Relaxed structures: HfTiS4

In HfTiS4, a fraction x of the Hf atoms was replaced by Zr. Every composition used one cell of 12 atoms with 2 of these sites, and the atoms and the lattice relaxed.

ZrTiS4 (Pc), relaxed in PBE (VASP):
{"group": "Pc", "cell": {"a": 6.006, "b": 6.275, "c": 6.03, "beta": 91.23}, "sites": [["S", "2a", 0.0734, 0.1366, 0.3538], ["S", "2a", 0.4434, 0.4969, 0.4972], ["S", "2a", 0.574, 0.0071, 0.4984], ["S", "2a", 0.9081, 0.3776, 0.8755], ["Ti", "2a", 0.7215, 0.3168, 0.2492], ["Zr", "2a", 0.2797, 0.1886, 0.7519]]}
